Relaxed structures: PtNi3Al4

A uniaxial stress strained PtNi3Al4 along [0001]. Positive strain is tensile. Indices refer to the conventional cell of the ordered crystal (R3). On the cubic axes of the simpler crystal in which Ni and Pt aren't told apart, [0001] is of the type <111>. The atoms and the rest of the lattice relaxed, so that the only stress is the imposed one.

PtNi3Al4 (R3), -1% uniaxial strain along [0001], relaxed in PBEsol (VASP):
{"group": "R3", "cell": {"a": 6.605, "c": 8.024}, "sites": [["Al", "3a", 0, 0, 0.8348], ["Al", "9b", 0.1013, 0.4014, 0.0561], ["Ni", "9b", 0.0293, 0.7643, 0.6176], ["Pt", "3a", 0, 0, 0.1442]]}

PtNi3Al4 (R3), -0.5% uniaxial strain along [0001], relaxed in PBEsol (VASP):
{"group": "R3", "cell": {"a": 6.594, "c": 8.065}, "sites": [["Al", "3a", 0, 0, 0.8355], ["Al", "9b", 0.1016, 0.4016, 0.056], ["Ni", "9b", 0.0292, 0.7653, 0.6175], ["Pt", "3a", 0, 0, 0.1441]]}

PtNi3Al4 (R3), +0.5% uniaxial strain along [0001], relaxed in PBEsol (VASP):
{"group": "R3", "cell": {"a": 6.572, "c": 8.146}, "sites": [["Al", "3a", 0, 0, 0.1633], ["Al", "9b", 0.0337, 0.2647, 0.6109], ["Ni", "9b", 0.1005, 0.6959, 0.0493], ["Pt", "3a", 0, 0, 0.856]]}

PtNi3Al4 (R3), +1% uniaxial strain along [0001], relaxed in PBEsol (VASP):
{"group": "R3", "cell": {"a": 6.562, "c": 8.187}, "sites": [["Al", "3a", 0, 0, 0.1627], ["Al", "9b", 0.0338, 0.2645, 0.611], ["Ni", "9b", 0.1014, 0.6958, 0.0494], ["Pt", "3a", 0, 0, 0.856]]}

PtNi3Al4 (R3), +1% uniaxial strain along [0001], other dimensions held, relaxed in PBEsol (VASP):
{"group": "R3", "cell": {"a": 6.583, "c": 8.187}, "sites": [["Al", "3a", 0, 0, 0.1629], ["Al", "9b", 0.0339, 0.2647, 0.611], ["Ni", "9b", 0.101, 0.6957, 0.0493], ["Pt", "3a", 0, 0, 0.8561]]}
